BaLaFeRuO6 (I-4)

This crystal was built from BaLaNiRuO6 (I-4) by replacing Ni by Fe.

r2SCAN: meta-GGA DFT (VASP), gave the structure
PBEsol: plane-wave DFT (VASP), relaxed for itself
MACE-MPA-0: machine-learned potential, relaxed for itself

Computing times, on virtual CPUs of a shared Intel Xeon server
Method | k-points | One run
r2SCAN (VASP) | 7×7×7 | 27 min on 16 CPUs
PBEsol (VASP) | 7×7×7 | 3.4 min on 12 CPUs
mBEEF (VASP) | 7×7×7 | 40 min on 8 CPUs
MACE-MPA-0 | n/a | under 1 s on 1 CPU
One run is the wall time to compute the 10-atom cell from scratch, at fixed geometry with those k-points, plus any analysis of its bands, orbitals and charges, which differs between methods.

r2SCAN tends to overstate a metal's moments. r2SCAN often misses the gap of magnetic compounds like this one. The density of states is a broadened average over interpolated bands, and can be 20% or more from the value at the Fermi level itself. The spins were started parallel, and another order may lie lower. A review of the runs doubts the spin moment per atom, band gap, density of states, formation energy and volume per atom from PBEsol (VASP), as a missing or small moment may come from starting with too little spin, or none.

The crystal is tetragonal (I-4). Its primitive cell in POSCAR format:
BaLaFeRuO6
1.0
-2.7989 2.7989 4.0127
2.7989 -2.7989 4.0127
2.7989 2.7989 -4.0127
O Fe Ru Ba La
6 1 1 1 1
Direct
0.502 0.002 0.5
0.998 0.498 0.5
0.5267 0.949 0.0033
0.051 0.0544 0.5777
0.9456 0.5234 0.9967
0.4766 0.4733 0.4223
0.25 0.75 0.5
0.75 0.25 0.5
0 0 0
0.5 0.5 0

Method | Formation energy (eV/atom) | Spin moment per atom (μB) | Volume per atom (Å³) | Density of states at E_F (states/eV per atom)
r2SCAN | −2.430 | 0.70 | 12.57 | 0.22
PBEsol | n/a | 0.43 | n/a | 0.80
MACE-MPA-0 | n/a | n/a | 13.01 | n/a

It has no band gap in r2SCAN, and the states at the Fermi level are mainly Ru d and Fe d. The hybrid HSE06 in the program VASP has no result, as it failed a test of convergence. PBEsol+DMFT in the program w2dynamics has no result, as its self-consistent loop didn't settle.

At 0 K, MACE-MPA-0 finds it unstable, with imaginary vibration at the zone centre (down to 75i cm⁻¹).